Relaxed structures: NbMo3S8

The amount of P in NbMo3S8 was varied, by putting it in place of one S atom (site 3 of 4) in cells of 48, 24 and 12 atoms. In each cell the atoms and the lattice relaxed.

NbMo3S8 (Pmm2), relaxed in LDA (VASP):
{"group": "Pmm2", "cell": {"a": 3.167, "b": 11.858, "c": 5.489}, "sites": [["Mo", "1a", 0, 0, 0.3354], ["Mo", "1b", 0, 0.5, 0.6668], ["Mo", "1d", 0.5, 0.5, 0.1669], ["Nb", "1c", 0.5, 0, 0.8304], ["S", "2g", 0, 0.133, 0.662], ["S", "2g", 0, 0.3702, 0.3337], ["S", "2h", 0.5, 0.1304, 0.1711], ["S", "2h", 0.5, 0.3702, 0.8335]]}

P substituting for S (site 3 of 4) in NbMo3S8 (Pmm2), 3.12% P, relaxed in r2SCAN+D3(BJ) (our DFT code):
48
Lattice="6.4425 -0.0039 5.5796 -6.4425 -0.0039 5.5796 0 -12.1087 0.0085" pbc="T T T"
S 0 -10.533 1.898
Mo 0 -6.067 1.87
S 0 -1.563 1.888
Mo -3.222 -12.101 3.718
Mo 0 -12.104 3.719
Mo 3.222 -12.101 3.718
S -3.219 -7.595 3.717
S 0 -7.593 3.73
S 3.219 -7.595 3.717
S -3.219 -4.533 3.711
S 0 -4.531 3.725
S 3.219 -4.533 3.711
S -4.841 -10.564 4.631
S -1.611 -10.566 4.637
S 1.611 -10.566 4.637
S 4.841 -10.564 4.631
Mo -4.831 -6.069 4.649
Mo -1.614 -6.059 4.649
Mo 1.614 -6.059 4.649
Mo 4.831 -6.069 4.649
S -4.83 -1.537 4.626
S -1.612 -1.533 4.627
S 1.612 -1.533 4.627
S 4.83 -1.537 4.626
Nb -4.831 -12.105 6.543
Nb -1.608 -12.104 6.547
Nb 1.608 -12.104 6.547
Nb 4.831 -12.105 6.543
S -4.84 -7.6 6.509
S -1.618 -7.594 6.506
S 1.618 -7.594 6.506
S 4.84 -7.6 6.509
S -4.843 -4.537 6.519
S -1.626 -4.534 6.51
S 1.626 -4.534 6.51
S 4.843 -4.537 6.519
Mo -3.233 -6.069 7.437
Mo 0 -6.068 7.431
Mo 3.233 -6.069 7.437
S -3.221 -10.534 7.478
S 0 -10.53 7.49
S 3.221 -10.534 7.478
S -3.221 -1.567 7.467
S 0 -1.572 7.465
S 3.221 -1.567 7.467
Mo 0 -12.113 9.296
P 0 -7.614 9.291
S 0 -4.544 9.296

P substituting for S (site 3 of 4) in NbMo3S8 (Pmm2), 3.12% P, relaxed in PBE+D3(BJ) (our DFT code):
48
Lattice="6.3925 -0.0052 5.5386 -6.3925 -0.0052 5.5386 0 -11.8282 0.0113" pbc="T T T"
S 0 -10.241 1.888
Mo 0 -5.925 1.855
S 0 -1.575 1.875
Mo -3.197 -11.82 3.698
Mo 0 -11.824 3.698
Mo 3.197 -11.82 3.698
S -3.196 -7.468 3.692
S 0 -7.465 3.701
S 3.196 -7.468 3.692
S -3.194 -4.38 3.687
S 0 -4.378 3.697
S 3.194 -4.38 3.687
S -4.809 -10.268 4.599
S -1.599 -10.271 4.606
S 1.599 -10.271 4.606
S 4.809 -10.268 4.599
Mo -4.791 -5.931 4.618
Mo -1.601 -5.921 4.616
Mo 1.601 -5.921 4.616
Mo 4.791 -5.931 4.618
S -4.792 -1.554 4.593
S 4.792 -1.554 4.593
S -1.6 -1.548 4.594
S 1.6 -1.548 4.594
Nb -4.794 -11.825 6.49
Nb -1.596 -11.823 6.496
Nb 1.596 -11.823 6.496
Nb 4.794 -11.825 6.49
S -4.8 -7.473 6.461
S -1.602 -7.468 6.461
S 1.602 -7.468 6.461
S 4.8 -7.473 6.461
S -4.802 -4.384 6.471
S -1.611 -4.383 6.464
S 1.611 -4.383 6.464
S 4.802 -4.384 6.471
S -3.197 -10.243 7.427
S 0 -10.236 7.446
S 3.197 -10.243 7.427
Mo -3.205 -5.93 7.384
Mo 0 -5.93 7.375
Mo 3.205 -5.93 7.384
S -3.195 -1.579 7.412
S 0 -1.587 7.41
S 3.195 -1.579 7.412
P 0 -7.503 9.223
S 0 -4.401 9.23
Mo 0 -0.01 9.223

P substituting for S (site 3 of 4) in NbMo3S8 (Pmm2), 6.25% P, relaxed in r2SCAN+D3(BJ) (our DFT code):
24
Lattice="6.4525 0 0 -3.2262 0.0149 -5.5899 0 12.0339 -0.0322" pbc="T T T"
S -1.611 4.489 -4.698
S 1.611 4.489 -4.698
S -1.63 7.545 -4.68
S 1.63 7.545 -4.68
Nb -1.598 0.027 -4.616
Nb 1.598 0.027 -4.616
Mo 0 6.013 -3.767
Mo 3.226 6.002 -3.761
S 0 1.606 -3.665
S 3.226 1.587 -3.68
S 0 10.477 -3.724
S 3.226 10.502 -3.72
Mo 0 0.008 -1.87
Mo 3.226 0.022 -1.852
P 0 4.486 -1.905
S 3.226 4.481 -1.898
S 0 7.531 -1.895
S 3.226 7.538 -1.912
Mo 1.617 6.004 -0.964
Mo 4.835 6.004 -0.964
S 1.611 10.513 -0.974
S 4.841 10.513 -0.974
S 1.598 1.553 -0.943
S 4.855 1.553 -0.943

P substituting for S (site 3 of 4) in NbMo3S8 (Pmm2), 6.25% P, relaxed in PBE+D3(BJ) (our DFT code):
24
Lattice="6.3984 0 0 -3.1992 0.0232 -5.5428 0 11.7648 -0.0505" pbc="T T T"
S -1.597 4.35 -4.669
S 1.597 4.35 -4.669
Nb -1.593 0.038 -4.585
Nb 1.593 0.038 -4.585
S -1.614 7.433 -4.649
S 1.614 7.433 -4.649
Mo 0 5.886 -3.747
Mo 3.199 5.879 -3.737
S 0 10.205 -3.714
S 3.199 10.221 -3.71
S 0 1.621 -3.623
S 3.199 1.611 -3.647
P 0 4.319 -1.903
S 3.199 4.337 -1.892
S 0 7.406 -1.886
S 3.199 7.421 -1.899
Mo 0 0.008 -1.844
Mo 3.199 0.027 -1.838
Mo 1.605 5.871 -0.964
Mo 4.793 5.871 -0.964
S 1.602 10.228 -0.986
S 4.796 10.228 -0.986
S 1.583 1.572 -0.936
S 4.816 1.572 -0.936

P substituting for S (site 3 of 4) in NbMo3S8 (Pmm2), 12.5% P, relaxed in r2SCAN+D3(BJ) (our DFT code):
12
Lattice="3.2306 0 0 0 -0.1169 5.608 0 -11.9234 0.2502" pbc="T T T"
S 1.615 -7.521 0.916
S 1.615 -4.462 0.967
Nb 1.615 -11.905 1.338
Mo 0 -6.017 1.848
S 0 -1.576 1.987
S 0 -10.356 2.332
P 0 -7.58 3.673
S 0 -4.557 3.758
Mo 0 -11.995 4.104
Mo 1.615 -6.108 4.678
S 1.615 -1.614 4.757
S 1.615 -10.474 5.042

P substituting for S (site 3 of 4) in NbMo3S8 (Pmm2), 12.5% P, relaxed in PBE+D3(BJ) (our DFT code):
12
Lattice="3.2057 0 0 0 -0.1427 5.555 0 -11.6596 0.3081" pbc="T T T"
S 1.603 -7.4 0.908
S 1.603 -4.322 0.964
Nb 1.603 -11.634 1.408
Mo 0 -5.887 1.837
S 0 -1.593 1.983
S 0 -10.078 2.417
P 0 -7.504 3.623
S 0 -4.436 3.74
Mo 0 -11.748 4.155
Mo 1.603 -6.003 4.635
S 1.603 -1.649 4.734
S 1.603 -10.219 5.083

P substituting for S (site 3 of 4) in NbMo3S8 (Pmm2), 12.5% P, relaxed in LDA (VASP):
12
Lattice="3.185 0 0 0 -0.162 5.5149 0 -11.6055 0.3485" pbc="T T T"
S 1.592 -7.357 0.901
S 1.592 -4.303 0.965
Nb 1.592 -11.586 1.459
Mo 0 -5.86 1.827
S 0 -1.593 1.979
S 0 -10.044 2.471
P 0 -7.479 3.588
S 0 -4.43 3.725
Mo 0 -11.712 4.182
Mo 1.592 -5.988 4.606
S 1.592 -1.658 4.713
S 1.592 -10.2 5.111
